Relaxed structures: Hf4ZrCu

In Hf4ZrCu, one Zr atom in 4 was replaced by Sc, Ti or Ta. All runs used one cell of 24 atoms, in which the atoms and the lattice relaxed.

Hf4ZrCu (P4/mmm), relaxed in PBEsol (VASP):
{"group": "P4/mmm", "cell": {"a": 3.122, "c": 12.239}, "sites": [["Cu", "1d", 0.5, 0.5, 0.5], ["Hf", "2g", 0, 0, 0.3593], ["Hf", "2h", 0.5, 0.5, 0.1865], ["Zr", "1a", 0, 0, 0]]}

Sc substituting for Zr in Hf4ZrCu (P4/mmm), 1 in 4, relaxed in r2SCAN (VASP):
{"group": "I4/mmm", "cell": {"a": 6.296, "c": 24.936}, "sites": [["Cu", "8f", 0.25, 0.25, 0.25], ["Hf", "4e", 0, 0, 0.1804], ["Hf", "4e", 0, 0, 0.3198], ["Hf", "8g", 0, 0.5, 0.1805], ["Hf", "16m", 0.2498, 0.2498, 0.4051], ["Sc", "2a", 0, 0, 0], ["Zr", "2b", 0, 0, 0.5], ["Zr", "4c", 0, 0.5, 0]]}

Sc substituting for Zr in Hf4ZrCu (P4/mmm), 1 in 4, relaxed in PBEsol (VASP):
{"group": "I4/mmm", "cell": {"a": 6.246, "c": 24.463}, "sites": [["Cu", "8f", 0.25, 0.25, 0.25], ["Hf", "4e", 0, 0, 0.1798], ["Hf", "4e", 0, 0, 0.3206], ["Hf", "8g", 0, 0.5, 0.1799], ["Hf", "16m", 0.2496, 0.2496, 0.0934], ["Sc", "2a", 0, 0, 0], ["Zr", "2b", 0, 0, 0.5], ["Zr", "4c", 0, 0.5, 0]]}

Ti substituting for Zr in Hf4ZrCu (P4/mmm), 1 in 4, relaxed in r2SCAN (VASP):
{"group": "I4/mmm", "cell": {"a": 6.282, "c": 24.705}, "sites": [["Cu", "8f", 0.25, 0.25, 0.25], ["Hf", "4e", 0, 0, 0.1803], ["Hf", "4e", 0, 0, 0.3212], ["Hf", "8g", 0, 0.5, 0.1796], ["Hf", "16m", 0.2474, 0.2474, 0.0927], ["Ti", "2a", 0, 0, 0], ["Zr", "2b", 0, 0, 0.5], ["Zr", "4c", 0, 0.5, 0]]}

Ti substituting for Zr in Hf4ZrCu (P4/mmm), 1 in 4, relaxed in PBEsol (VASP):
{"group": "I4/mmm", "cell": {"a": 6.227, "c": 24.33}, "sites": [["Cu", "8f", 0.25, 0.25, 0.25], ["Hf", "4e", 0, 0, 0.1797], ["Hf", "4e", 0, 0, 0.3219], ["Hf", "8g", 0, 0.5, 0.1791], ["Hf", "16m", 0.247, 0.247, 0.0917], ["Ti", "2a", 0, 0, 0], ["Zr", "2b", 0, 0, 0.5], ["Zr", "4c", 0, 0.5, 0]]}

Ta substituting for Zr in Hf4ZrCu (P4/mmm), 1 in 4, relaxed in r2SCAN (VASP):
{"group": "I4/mmm", "cell": {"a": 6.284, "c": 24.677}, "sites": [["Cu", "8f", 0.25, 0.25, 0.25], ["Hf", "4e", 0, 0, 0.1803], ["Hf", "4e", 0, 0, 0.3213], ["Hf", "8g", 0, 0.5, 0.1794], ["Hf", "16m", 0.2476, 0.2476, 0.0925], ["Ta", "2a", 0, 0, 0], ["Zr", "2b", 0, 0, 0.5], ["Zr", "4c", 0, 0.5, 0]]}

Ta substituting for Zr in Hf4ZrCu (P4/mmm), 1 in 4, relaxed in PBEsol (VASP):
{"group": "I4/mmm", "cell": {"a": 6.23, "c": 24.316}, "sites": [["Cu", "8f", 0.25, 0.25, 0.25], ["Hf", "4e", 0, 0, 0.1797], ["Hf", "4e", 0, 0, 0.3219], ["Hf", "8g", 0, 0.5, 0.1788], ["Hf", "16m", 0.2474, 0.2474, 0.0915], ["Ta", "2a", 0, 0, 0], ["Zr", "2b", 0, 0, 0.5], ["Zr", "4c", 0, 0.5, 0]]}
